Crystal record: Ca6Ni3Pd2Rh (Immm)

Ca6Ni3Pd2Rh was derived from Ca2PtPd (Fm-3m) by replacing Pt by Ni, then replacing 33.3% of the Pd by Rh in an ordered pattern.

r2SCAN: meta-GGA DFT (our DFT code), gave the structure
HSE06: hybrid DFT (our DFT code), relaxed for itself
PBEsol: plane-wave DFT (our DFT code), relaxed for itself

Computing times, on virtual CPUs of a shared AMD EPYC server
Method | k-points | One run
r2SCAN (our DFT code) | 6×6×6 | 2.2 min on 1 CPU
PBEsol (our DFT code) | 6×6×6 | 91 s on 1 CPU
r2SCAN-L (VASP) | 6×6×6 | not given
r2SCAN+rVV10 (our DFT code) | 6×6×6 | 63 s on 1 CPU
HSE06 (our DFT code) | 6×6×6 | 48 s on 12 CPUs
HISS (our DFT code) | 6×6×6 | 55 s on 12 CPUs
One run is the wall time to compute the 12-atom cell from scratch, at fixed geometry with those k-points, plus any analysis of its bands, orbitals and charges, which differs between methods.

The properties listed below are for a state with no moment on Ni. HSE06 tends to make a metal's bands too wide and its moments too large, so a GGA is often nearer to measurement. The density of states is a broadened average over interpolated bands, and can be 20% or more from the value at the Fermi level itself.

The crystal is orthorhombic (Immm). Its primitive cell in extended XYZ format, in Å:
12
Lattice="0 3.4458 3.4458 6.8399 0 0 3.4199 6.8804 -3.4346" pbc="T T T"
Ca 1.68 1.723 1.723
Ca 5.145 5.147 1.745
Ca 8.565 5.179 -1.734
Ca 5.16 1.723 1.723
Ca 1.695 5.147 1.745
Ca 5.115 5.179 -1.734
Rh 0 0 0
Pd 3.42 3.448 -0.003
Pd 6.84 6.878 0.014
Ni 3.42 0 0
Ni 6.84 3.438 0.008
Ni 3.42 6.888 0.003

Property | Method and value
Formation energy (eV/atom) | r2SCAN gives −0.199, HSE06 gives −0.260, PBEsol gives −0.190
Volume per atom (Å³) | r2SCAN gives 20.26, HSE06 gives 20.74, PBEsol gives 19.64
Density of states within 0.4 eV of E_F (states/eV per atom) | r2SCAN gives 0.49, HSE06 gives 0.37, PBEsol gives 0.52

It has no band gap in r2SCAN. It has none in HSE06 or HISS either.

At 0 K, r2SCAN finds no imaginary vibration at the zone centre, though PBEsol finds almost no stiffness against one strain.